Trigonal Mo2Re2S5Te3 from first principles

The starting structure is that of MoS2 (P6_3/mmc), with 3/8 of the S replaced by Te and 1/2 of the Mo replaced by Re in one ordered arrangement.

r2SCAN+D3(BJ): meta-GGA DFT (our DFT code), gave the structure
HSE06+D3(BJ): hybrid DFT (our DFT code), relaxed for itself
rVV10: plane-wave DFT (our DFT code), relaxed for itself

Computing times, on virtual CPUs of a shared AMD EPYC server
Method | k-points | One run
r2SCAN+D3(BJ) (our DFT code) | 11×11×1 | 67 s on 1 CPU
r2SCAN+D3(BJ) (VASP) | 11×11×1 | not given
rVV10 (our DFT code) | 11×11×1 | 45 s on 1 CPU
r2SCAN (our DFT code) | 11×11×1 | 46 s on 1 CPU
mBEEF (VASP) | 11×11×1 | not given
HSE06+D3(BJ) (our DFT code) | 10×10×1 | 83 s on 4 CPUs
One run is the wall time to compute the 12-atom cell from scratch, at fixed geometry with those k-points, plus any analysis of its bands, orbitals and charges, which differs between methods.

A machine-learned potential finds that this structure, once disturbed, distorts and gains at least 15 meV per atom. The formation energy's elemental references include the S8 molecule. HSE06+D3(BJ) (our DFT code): In tests on layered crystals, this functional made a layer's own lattice about 1% too small, and put the layers about 3% too close. HSE06+D3(BJ) tends to make a metal's bands too wide and its moments too large, so a GGA is often nearer to measurement. The density of states is a broadened average over interpolated bands, and can be 20% or more from the value at the Fermi level itself.

data_Mo2Re2S5Te3
_symmetry_space_group_name_H-M 'P3m1'
_symmetry_Int_Tables_number 156
_cell_length_a 3.316
_cell_length_b 3.316
_cell_length_c 25.654
_cell_angle_alpha 90
_cell_angle_beta 90
_cell_angle_gamma 120
loop_
_atom_site_label
_atom_site_fract_x
_atom_site_fract_y
_atom_site_fract_z
S1 0.3333 0.6667 0.3136
S2 0 0 0.1966
S3 0.3333 0.6667 0.4249
S4 0 0 0.6841
S5 0.3333 0.6667 0.938
Mo1 0.3333 0.6667 0.1391
Mo2 0.3333 0.6667 0.6265
Te1 0 0 0.0648
Te2 0.3333 0.6667 0.8069
Te3 0 0 0.5521
Re1 0 0 0.3694
Re2 0 0 0.884

Formation energy (eV/atom): r2SCAN+D3(BJ) gives −0.438, HSE06+D3(BJ) gives −0.458, rVV10 gives −0.350
Volume per atom (Å³): r2SCAN+D3(BJ) gives 20.36, HSE06+D3(BJ) gives 18.73, rVV10 gives 21.20
Density of states within 0.4 eV of E_F (states/eV per atom): r2SCAN+D3(BJ) gives 0.41, HSE06+D3(BJ) gives 0.31, rVV10 gives 0.48

It has no band gap in r2SCAN+D3(BJ), and the states at the Fermi level are mainly Re d. It has none in HSE06+D3(BJ) either.